Relaxed structures: TaNbW6

In TaNbW6, one Ta atom in 4 was replaced by Mo or Hf. All runs used one cell of 32 atoms, in which the atoms and the lattice relaxed.

TaNbW6 (P4/mmm), relaxed in r2SCAN+SOC:
{"group": "P4/mmm", "cell": {"a": 4.52, "c": 6.392}, "sites": [["Nb", "1d", 0.5, 0.5, 0.5], ["Ta", "1a", 0, 0, 0], ["W", "1b", 0, 0, 0.5], ["W", "1c", 0.5, 0.5, 0], ["W", "4i", 0, 0.5, 0.2504]]}

Mo substituting for Ta in TaNbW6 (P4/mmm), 1 in 4, relaxed in r2SCAN:
{"group": "I4/mmm", "cell": {"a": 9.025, "c": 12.764}, "sites": [["Mo", "2a", 0, 0, 0], ["Nb", "8f", 0.25, 0.25, 0.25], ["Ta", "2b", 0, 0, 0.5], ["Ta", "4c", 0, 0.5, 0], ["W", "4d", 0, 0.5, 0.25], ["W", "4e", 0, 0, 0.25], ["W", "8h", 0.25, 0.25, 0.5], ["W", "16n", 0, 0.2481, 0.1242], ["W", "16n", 0, 0.2505, 0.3745]]}

Mo substituting for Ta in TaNbW6 (P4/mmm), 1 in 4, relaxed in PBEsol:
{"group": "I4/mmm", "cell": {"a": 8.978, "c": 12.696}, "sites": [["Mo", "2a", 0, 0, 0], ["Nb", "8f", 0.25, 0.25, 0.25], ["Ta", "2b", 0, 0, 0.5], ["Ta", "4c", 0, 0.5, 0], ["W", "4d", 0, 0.5, 0.25], ["W", "4e", 0, 0, 0.2499], ["W", "8h", 0.2499, 0.2499, 0], ["W", "16n", 0, 0.2482, 0.1243], ["W", "16n", 0, 0.2505, 0.3745]]}

Mo substituting for Ta in TaNbW6 (P4/mmm), 1 in 4, relaxed in r2SCAN+SOC:
{"group": "I4/mmm", "cell": {"a": 9.029, "c": 12.768}, "sites": [["Mo", "2a", 0, 0, 0], ["Nb", "8f", 0.25, 0.25, 0.25], ["Ta", "2b", 0, 0, 0.5], ["Ta", "4c", 0, 0.5, 0], ["W", "4d", 0, 0.5, 0.25], ["W", "4e", 0, 0, 0.2501], ["W", "8h", 0.2499, 0.2499, 0.5], ["W", "16n", 0, 0.2481, 0.1242], ["W", "16n", 0, 0.2505, 0.3745]]}

Mo substituting for Ta in TaNbW6 (P4/mmm), 1 in 4, relaxed in HSE06:
{"group": "I4/mmm", "cell": {"a": 9.009, "c": 12.738}, "sites": [["Mo", "2a", 0, 0, 0], ["Nb", "8f", 0.25, 0.25, 0.25], ["Ta", "2b", 0, 0, 0.5], ["Ta", "4c", 0, 0.5, 0], ["W", "4d", 0, 0.5, 0.25], ["W", "4e", 0, 0, 0.2501], ["W", "8h", 0.2499, 0.2499, 0.5], ["W", "16n", 0, 0.2477, 0.1242], ["W", "16n", 0, 0.2506, 0.3744]]}

Hf substituting for Ta in TaNbW6 (P4/mmm), 1 in 4, relaxed in r2SCAN:
{"group": "I4/mmm", "cell": {"a": 9.047, "c": 12.794}, "sites": [["Hf", "2a", 0, 0, 0], ["Nb", "8f", 0.25, 0.25, 0.25], ["Ta", "2b", 0, 0, 0.5], ["Ta", "4c", 0, 0.5, 0], ["W", "4d", 0, 0.5, 0.25], ["W", "4e", 0, 0, 0.25], ["W", "8h", 0.25, 0.25, 0.5], ["W", "16n", 0, 0.2494, 0.3751], ["W", "16n", 0, 0.2522, 0.1263]]}

Hf substituting for Ta in TaNbW6 (P4/mmm), 1 in 4, relaxed in PBEsol:
{"group": "I4/mmm", "cell": {"a": 9.001, "c": 12.729}, "sites": [["Hf", "2a", 0, 0, 0], ["Nb", "8f", 0.25, 0.25, 0.25], ["Ta", "2b", 0, 0, 0.5], ["Ta", "4c", 0, 0.5, 0], ["W", "4d", 0, 0.5, 0.25], ["W", "4e", 0, 0, 0.2501], ["W", "8h", 0.2499, 0.2499, 0.5], ["W", "16n", 0, 0.2495, 0.375], ["W", "16n", 0, 0.252, 0.1262]]}

Hf substituting for Ta in TaNbW6 (P4/mmm), 1 in 4, relaxed in r2SCAN+SOC:
{"group": "I4/mmm", "cell": {"a": 9.05, "c": 12.799}, "sites": [["Hf", "2a", 0, 0, 0], ["Nb", "8f", 0.25, 0.25, 0.25], ["Ta", "2b", 0, 0, 0.5], ["Ta", "4c", 0, 0.5, 0], ["W", "4d", 0, 0.5, 0.25], ["W", "4e", 0, 0, 0.25], ["W", "8h", 0.25, 0.25, 0.5], ["W", "16n", 0, 0.2494, 0.3751], ["W", "16n", 0, 0.2522, 0.1263]]}

Hf substituting for Ta in TaNbW6 (P4/mmm), 1 in 4, relaxed in HSE06:
{"group": "I4/mmm", "cell": {"a": 9.03, "c": 12.769}, "sites": [["Hf", "2a", 0, 0, 0], ["Nb", "8f", 0.25, 0.25, 0.25], ["Ta", "2b", 0, 0, 0.5], ["Ta", "4c", 0, 0.5, 0], ["W", "4d", 0, 0.5, 0.25], ["W", "4e", 0, 0, 0.25], ["W", "8h", 0.25, 0.25, 0], ["W", "16n", 0, 0.2493, 0.375], ["W", "16n", 0, 0.2524, 0.1265]]}
